Relaxed structures from a DFT study of interstitial B in SnO2 (P42/mnm)

They can include metastable forms and reference structures, such as a clean host or a free molecule. Learned potentials proposed many of the starting structures, and made any amorphous part.

A periodic cell (BO48Sn24, charge -1), relaxed in DD-RSH-CAM:
73
Lattice="9.5187 0 0 0 9.5187 0 0 0 9.6027" pbc="T T T"
Sn 4.775 0.011 0.006
O 6.224 1.477 0.015
O 8.114 3.259 0.01
Sn 0.014 4.776 0.001
O 1.472 6.233 0.015
O 7.953 7.944 0.031
O 3.265 8.108 0.012
Sn 9.313 9.302 0.096
B 1.251 1.281 0.272
O 3.946 0.935 1.624
Sn 2.427 2.419 1.647
Sn 7.134 2.37 1.636
O 0.941 3.946 1.619
O 5.699 3.86 1.605
O 3.859 5.694 1.604
O 8.562 5.673 1.606
Sn 2.373 7.132 1.636
O 5.679 8.564 1.608
Sn 7.085 7.082 1.652
O 8.378 0.801 1.784
O 0.808 8.381 1.783
O 3.319 3.314 3.198
O 8.073 3.31 3.214
Sn 0.002 4.785 3.21
Sn 4.772 4.771 3.208
O 6.206 6.21 3.242
O 8.027 8.021 3.232
O 3.316 8.069 3.214
Sn 4.789 9.517 3.214
O 1.438 1.438 3.257
O 6.172 1.518 3.253
O 1.516 6.174 3.252
Sn 9.503 9.503 3.262
Sn 2.36 2.358 4.745
O 3.858 0.92 4.792
Sn 7.164 2.389 4.816
O 0.925 3.859 4.793
O 5.735 3.887 4.792
O 3.884 5.729 4.792
O 8.596 5.681 4.814
Sn 2.389 7.165 4.814
Sn 7.165 7.164 4.821
O 0.907 8.584 4.85
O 5.687 8.6 4.819
O 8.581 0.904 4.851
O 3.396 3.388 6.227
O 1.518 1.509 6.286
Sn 4.773 0.022 6.401
O 6.197 1.504 6.387
O 8.092 3.299 6.423
Sn 0.02 4.779 6.397
Sn 4.824 4.822 6.371
O 1.498 6.21 6.383
O 6.234 6.239 6.395
O 8.057 8.048 6.412
O 3.307 8.085 6.421
Sn 0.051 0.051 6.459
Sn 2.625 2.628 7.834
O 8.432 0.793 7.966
O 3.946 1.007 7.982
Sn 7.152 2.358 8.005
O 5.698 3.851 7.978
O 1.023 3.983 7.972
O 3.849 5.691 7.978
O 8.582 5.673 8.009
Sn 2.362 7.15 8.004
Sn 7.126 7.128 7.98
O 0.815 8.452 7.969
O 5.674 8.59 8.01
O 1.359 1.467 8.616
O 3.371 3.363 9.559
Sn 4.786 4.783 9.591
O 6.201 6.206 9.596
